Trigonal MoZnO2 from first principles

The starting structure is a calculated one from the Alexandria database (agm002777310).

r2SCAN: meta-GGA DFT (VASP), gave the structure
RPA@r2SCAN: random-phase approximation (VASP), at the r2SCAN geometry

Computing times, on virtual CPUs of a shared AMD EPYC server
Method | k-points | One run
r2SCAN (VASP) | 16×16×16 | not given
mBEEF (VASP) | 16×16×16 | not given
HSE06 (VASP) | 9×9×9 | not given
RPA@r2SCAN (VASP) | n/a | not given
PBEsol+DMFT (w2dynamics) | 18×18×18 | 14 min on 8 CPUs
One run is the wall time to compute the 4-atom cell from scratch, at fixed geometry with those k-points, plus any analysis of its bands, orbitals and charges, which differs between methods. The RPA's time for a cell covers about twenty starts of its program, on the primitive cell and several k-meshes, which count as one run. DMFT's k-points and times are for primitive cells, which can have fewer atoms, and one run covers its bands and all the iterations of its loop.

A machine-learned potential finds that this structure, once disturbed, distorts and gains at least 91 meV per atom. The RPA's numerical error is about 5 meV per atom in a crystal with a clear gap and 15 in one without (40 in a magnetic metal), or at times three times that, so it doesn't resolve smaller differences. The Fermi velocity is from interpolated bands, which at times puts it 10 to 20% too low. The density of states is a broadened average over interpolated bands, and can be 20% or more from the value at the Fermi level itself.

data_MoZnO2
_symmetry_space_group_name_H-M 'R-3m'
_symmetry_Int_Tables_number 166
_cell_length_a 2.795
_cell_length_b 2.795
_cell_length_c 20.781
_cell_angle_alpha 90
_cell_angle_beta 90
_cell_angle_gamma 120
loop_
_atom_site_label
_atom_site_fract_x
_atom_site_fract_y
_atom_site_fract_z
O1 0 0 0.1036
Zn1 0 0 0
Mo1 0 0 0.5

Formation energy (eV/atom): r2SCAN gives −1.368, RPA@r2SCAN gives −1.288
Volume per atom (Å³): r2SCAN gives 11.72
Density of states at E_F (states/eV per atom): r2SCAN gives 0.43
Mean Fermi velocity (10⁵ m/s): r2SCAN gives 5.7

It has no band gap in r2SCAN, and the states at the Fermi level are mainly Mo d and O p. The machine-learned potential CHGNet 0.3.0 has no result, as it relaxes the parent to another structure. Dynamical mean-field theory (PBEsol+DMFT in w2dynamics; U = 3.7 eV and J = 0.53 eV on Mo d; a static U of 8 eV on O p) describes the paramagnet at 600 K. Such results depend on U and J, and some true Mott insulators stay metals. The paramagnet is a Fermi liquid. It has a mass enhancement of 1.1 and no large unscreened d moment.